Relaxed structures: Zr2PdMn3Al2

In Zr2PdMn3Al2, the spins of the Mn atoms were started parallel, alternating in sign from one plane of Mn to the next, or absent. The atoms, the lattice and the sizes of the moments relaxed in each state.

Zr2PdMn3Al2 (P3m1), spins ferromagnetic, relaxed in r2SCAN:
{"group": "P3m1", "cell": {"a": 4.332, "c": 8.543}, "sites": [["Al", "1c", "2/3", "1/3", 0.2385], ["Al", "1c", "2/3", "1/3", 0.7295], ["Mn", "1a", 0, 0, 0.3252], ["Mn", "1b", "1/3", "2/3", 0.1706], ["Mn", "1b", "1/3", "2/3", 0.8331], ["Pd", "1a", 0, 0, 0.66], ["Zr", "1a", 0, 0, 0.0032], ["Zr", "1b", "1/3", "2/3", 0.5017]]}

Zr2PdMn3Al2 (P3m1), spins ferromagnetic, relaxed in PBEsol:
{"group": "P3m1", "cell": {"a": 4.255, "c": 8.16}, "sites": [["Al", "1c", "2/3", "1/3", 0.2384], ["Al", "1c", "2/3", "1/3", 0.7452], ["Mn", "1a", 0, 0, 0.3188], ["Mn", "1b", "1/3", "2/3", 0.1701], ["Mn", "1b", "1/3", "2/3", 0.8351], ["Pd", "1a", 0, 0, 0.658], ["Zr", "1a", 0, 0, 0.0047], ["Zr", "1b", "1/3", "2/3", 0.4913]]}

Zr2PdMn3Al2 (P3m1), spins ferromagnetic, relaxed in HSE06:
{"group": "P3m1", "cell": {"a": 4.383, "c": 8.649}, "sites": [["Al", "1c", "2/3", "1/3", 0.2429], ["Al", "1c", "2/3", "1/3", 0.7124], ["Mn", "1a", 0, 0, 0.3294], ["Mn", "1b", "1/3", "2/3", 0.1729], ["Mn", "1b", "1/3", "2/3", 0.8323], ["Pd", "1a", 0, 0, 0.6627], ["Zr", "1a", 0, 0, 0.004], ["Zr", "1b", "1/3", "2/3", 0.505]]}

Zr2PdMn3Al2 (P3m1), no spin, relaxed in r2SCAN:
{"group": "P3m1", "cell": {"a": 4.291, "c": 7.835}, "sites": [["Al", "1c", "2/3", "1/3", 0.2296], ["Al", "1c", "2/3", "1/3", 0.7633], ["Mn", "1a", 0, 0, 0.294], ["Mn", "1b", "1/3", "2/3", 0.1663], ["Mn", "1b", "1/3", "2/3", 0.8788], ["Pd", "1a", 0, 0, 0.6486], ["Zr", "1a", 0, 0, 0.9885], ["Zr", "1b", "1/3", "2/3", 0.4924]]}

Zr2PdMn3Al2 (P3m1), no spin, relaxed in PBEsol:
{"group": "P3m1", "cell": {"a": 4.268, "c": 7.768}, "sites": [["Al", "1c", "2/3", "1/3", 0.2378], ["Al", "1c", "2/3", "1/3", 0.7618], ["Mn", "1a", 0, 0, 0.2924], ["Mn", "1b", "1/3", "2/3", 0.1651], ["Mn", "1b", "1/3", "2/3", 0.8767], ["Pd", "1a", 0, 0, 0.6482], ["Zr", "1a", 0, 0, 0.9877], ["Zr", "1b", "1/3", "2/3", 0.492]]}

Zr2PdMn3Al2 (P3m1), no spin, relaxed in HSE06:
{"group": "P3m1", "cell": {"a": 4.309, "c": 7.738}, "sites": [["Al", "1c", "2/3", "1/3", 0.2119], ["Al", "1c", "2/3", "1/3", 0.7615], ["Mn", "1a", 0, 0, 0.3014], ["Mn", "1b", "1/3", "2/3", 0.1717], ["Mn", "1b", "1/3", "2/3", 0.8794], ["Pd", "1a", 0, 0, 0.6491], ["Zr", "1a", 0, 0, 0.993], ["Zr", "1b", "1/3", "2/3", 0.4935]]}
